Relaxed structures: Sr3Cr2O8

One point defect at a time was put into Sr3Cr2O8: O vacancy (5-fold site); Cr vacancy; Sr vacancy (10-fold site). The perfect cell has 26 atoms. Its lattice was held, and the atoms relaxed.

Sr3Cr2O8 (R-3m), spin-polarized, relaxed in r2SCAN:
{"group": "R-3m", "cell": {"a": 5.554, "c": 20.177}, "sites": [["Cr", "6c", 0, 0, 0.4061], ["O", "6c", 0, 0, 0.3229], ["O", "18h", 0.0019, 0.501, 0.2316], ["Sr", "3a", 0, 0, 0], ["Sr", "6c", 0, 0, 0.2032]]}

A neutral O vacancy (5-fold site) in Sr3Cr2O8 (R-3m), 26-atom cell, spin-polarized, relaxed in r2SCAN:
25
Lattice="-2.7772 4.8103 0 2.7772 4.8103 0 0 -3.2068 -13.4513" pbc="T T T"
O -0.395 0.228 -13.435
O -0.598 3.552 -13.149
Cr 0.723 -0.418 -12.291
O 0.201 -1.806 -11.384
O 1.665 0.729 -11.384
Sr 0.369 2.994 -10.88
Sr 0.105 6.353 -9.253
O -0.012 1.558 -8.928
O 1.422 4.042 -8.928
O -1.353 3.988 -8.646
Cr 0.021 -0.012 -8.198
O -0.3 6.587 -6.909
Sr 0.175 3.106 -6.74
O -0.306 0.177 -6.562
Cr -0.055 6.445 -5.241
O -1.412 2.396 -4.709
O -0.004 4.835 -4.709
O 1.372 2.415 -4.587
Sr -0.092 0.053 -4.083
Sr -0.093 3.26 -2.544
O -1.45 5.624 -2.128
O -0.042 8.064 -2.128
O 1.347 5.636 -1.805
Cr -0.108 6.476 -1.463
Sr -2.568 4.689 -0.113

A neutral O vacancy (5-fold site) in Sr3Cr2O8 (R-3m), 26-atom cell, spin-polarized, relaxed in PBEsol:
25
Lattice="-2.757 4.7753 0 2.757 4.7753 0 0 -3.1836 -13.3822" pbc="T T T"
O -0.592 3.526 -13.087
Cr 0.697 -0.403 -12.231
O 0.195 -1.799 -11.335
O 1.655 0.73 -11.335
Sr 0.342 2.986 -10.808
Sr 0.102 6.308 -9.198
O -0.012 1.554 -8.895
O 1.405 4.008 -8.895
O -1.322 3.947 -8.603
Cr 0.022 -0.013 -8.167
O -0.275 6.526 -6.876
Sr 0.177 3.082 -6.707
O -0.282 0.163 -6.517
Cr -0.051 6.397 -5.203
O -1.404 2.407 -4.66
O -0.029 4.787 -4.66
O 1.351 2.404 -4.544
Sr -0.071 0.041 -4.1
Sr -0.084 3.232 -2.549
O -1.441 5.588 -2.109
O -0.046 8.005 -2.109
O 1.334 5.597 -1.791
Cr -0.109 6.43 -1.444
Sr -2.542 4.651 -0.093
O -0.398 3.413 -0.023

A neutral Cr vacancy in Sr3Cr2O8 (R-3m), 26-atom cell, spin-polarized, relaxed in r2SCAN (doubtful: the cell, or its vacuum, may be too small for this result):
25
Lattice="-2.7772 4.8103 0 2.7772 4.8103 0 0 -3.2068 -13.4513" pbc="T T T"
O 0 3.207 -13.376
Sr 0 6.414 -13.416
O 0 -1.91 -11.32
O -1.654 0.955 -11.32
O 1.654 0.955 -11.32
Sr 0 3.207 -10.963
Sr 0 6.414 -9.276
O 0 1.583 -8.713
O -1.407 4.019 -8.713
O 1.407 4.019 -8.713
Cr 0 0 -8.185
O 0 6.414 -6.873
Sr 0 3.207 -6.681
O 0 0 -6.519
Cr 0 6.414 -5.211
O -1.389 2.405 -4.655
O 1.389 2.405 -4.655
O 0 4.81 -4.655
Sr 0 0 -4.118
Sr 0 3.207 -2.599
O -1.357 5.63 -2.133
O 1.357 5.63 -2.133
O 0 7.98 -2.133
Cr 0 6.414 -1.55
O 0 3.207 -0.376

A neutral Cr vacancy in Sr3Cr2O8 (R-3m), 26-atom cell, spin-polarized, relaxed in PBEsol (doubtful):
25
Lattice="-2.757 4.7753 0 2.757 4.7753 0 0 -3.1836 -13.3822" pbc="T T T"
O 0 3.184 -13.341
Sr 0 6.367 -13.254
O 0 -1.837 -11.242
O -1.591 0.918 -11.242
O 1.591 0.918 -11.242
Sr 0 3.184 -10.954
Sr 0 6.367 -9.29
O 0 1.576 -8.644
O -1.392 3.988 -8.644
O 1.392 3.988 -8.644
Cr 0 0 -8.126
O 0 6.367 -6.859
Sr 0 3.184 -6.661
O 0 0 -6.46
Cr 0 6.367 -5.209
O -1.38 2.387 -4.658
O 1.38 2.387 -4.658
O 0 4.778 -4.658
Sr 0 0 -4.078
Sr 0 3.184 -2.485
O -1.35 5.588 -2.153
O 1.35 5.588 -2.153
O 0 7.925 -2.153
Cr 0 6.367 -1.569
O 0 3.184 -0.357

A neutral Sr vacancy (10-fold site) in Sr3Cr2O8 (R-3m), 26-atom cell, spin-polarized, relaxed in r2SCAN:
25
Lattice="-2.7772 4.8103 0 2.7772 4.8103 0 0 -3.2068 -13.4513" pbc="T T T"
O 0 3.207 -13.199
Cr 0 0 -12.045
O 0 -1.545 -11.5
O -1.338 0.773 -11.5
O 1.338 0.773 -11.5
Sr 0 3.207 -10.666
O 0 1.546 -8.716
O -1.439 4.037 -8.716
O 1.439 4.037 -8.716
Cr 0 0 -8.186
O 0 6.414 -6.882
Sr 0 3.207 -6.747
O 0 0 -6.529
Cr 0 6.414 -5.261
O -1.396 2.401 -4.683
O 1.396 2.401 -4.683
O 0 4.818 -4.683
Sr 0 0 -4.062
Sr 0 3.207 -2.655
O -1.384 5.614 -2.045
O 1.384 5.614 -2.045
O 0 8.012 -2.045
Cr 0 6.414 -1.435
O 0 3.207 -0.245
Sr 0 0 -0.045

A neutral Sr vacancy (10-fold site) in Sr3Cr2O8 (R-3m), 26-atom cell, spin-polarized, relaxed in PBEsol:
25
Lattice="-2.757 4.7753 0 2.757 4.7753 0 0 -3.1836 -13.3822" pbc="T T T"
O 0 3.184 -13.142
Cr 0 0 -11.989
O 0 -1.553 -11.442
O -1.345 0.776 -11.442
O 1.345 0.776 -11.442
Sr 0 3.184 -10.604
O 0 1.55 -8.672
O -1.415 4 -8.672
O 1.415 4 -8.672
Cr 0 0 -8.141
O 0 6.367 -6.851
Sr 0 3.184 -6.723
O 0 0 -6.478
Cr 0 6.367 -5.231
O -1.377 2.389 -4.648
O 1.377 2.389 -4.648
O 0 4.773 -4.648
Sr 0 0 -4.061
Sr 0 3.184 -2.641
O -1.377 5.572 -2.038
O 1.377 5.572 -2.038
O 0 7.957 -2.038
Cr 0 6.367 -1.433
O 0 3.184 -0.27
Sr 0 0 -0.012
